Computed properties of ZnSc4Zr (P4/mmm)

This crystal was derived from MgSc4Zr (P4/mmm) by replacing Mg by Zn.

The geometry is from r2SCAN (our DFT code, 500 eV cutoff) under symmetry constraints. Values from PBEsol (our DFT code) follow a separate relaxation.

Computing times, on virtual CPUs of a shared AMD EPYC server
Method | k-points | One run
r2SCAN (our DFT code) | 12×12×3 | 48 s on 1 CPU
PBEsol (our DFT code) | 12×12×3 | 29 s on 1 CPU
rMS-RPBEl (VASP) | 12×12×3 | not given
TPSS (VASP) | 12×12×3 | not given
HSE06 (our DFT code) | 10×10×3 | 70 s on 4 CPUs
HSE12s (our DFT code) | 10×10×3 | 69 s on 4 CPUs
One run is the wall time to compute the 6-atom cell from scratch, at fixed geometry with those k-points, plus any analysis of its bands, orbitals and charges, which differs between methods.

The plasma energy is the unscreened one, from the bands' slopes on the Fermi surface, which was sampled on a fine grid of its own, and not on the k-mesh. It is not the plasmon's energy, which is shifted by transitions between bands. Among metals that have been measured, Drude fits to optical data mostly come within 10% of such values for simple and noble metals. They are up to about 40% lower for transition metals and their compounds, and lower still for strongly correlated ones. The mean over directions is a root mean square. The resistivity is only the part that phonons cause in a perfect, ordered crystal, by the Boltzmann equation with harmonic phonons and no thermal expansion. In tests, half of 74 compounds measured 1.1 to 2 times r2SCAN's value, or 1.2 to 2.1 times PBEsol's, in part from their defects. A quarter measured more, carbides often several times as much, and a few about a third less than was computed. With a mean free path under about 3 nm a real metal's resistivity begins to saturate. That is left out, and may be why PBEsol puts titanium's and vanadium's about 25% high. Vanadium's is 60% high in r2SCAN, which makes its coupling too strong. The mean over directions is the inverse of the mean conductivity, and is near a polycrystal's value.

Formation energy (eV/atom): r2SCAN gives −0.119, PBEsol gives −0.106
Volume per atom (Å³): r2SCAN gives 22.65, PBEsol gives 21.61
Resistivity from phonons at 300 K (mean over directions), in μΩ cm: r2SCAN gives 86.6, PBEsol gives 74.2
Drude plasma energy (mean over directions), in eV: r2SCAN gives 2.85, PBEsol gives 2.91

It has no band gap in r2SCAN, and the states at the Fermi level are mainly Sc d. It has none in HSE06 or HSE12s either.

At 0 K, r2SCAN finds no imaginary vibration in a supercell of 192 atoms.

data_ZnSc4Zr
_symmetry_space_group_name_H-M 'P4/mmm'
_symmetry_Int_Tables_number 123
_cell_length_a 3.265
_cell_length_b 3.265
_cell_length_c 12.748
_cell_angle_alpha 90
_cell_angle_beta 90
_cell_angle_gamma 90
loop_
_atom_site_label
_atom_site_fract_x
_atom_site_fract_y
_atom_site_fract_z
Zn1 0 0 0
Sc1 0 0 0.3276
Sc2 0.5 0.5 0.1324
Zr1 0.5 0.5 0.5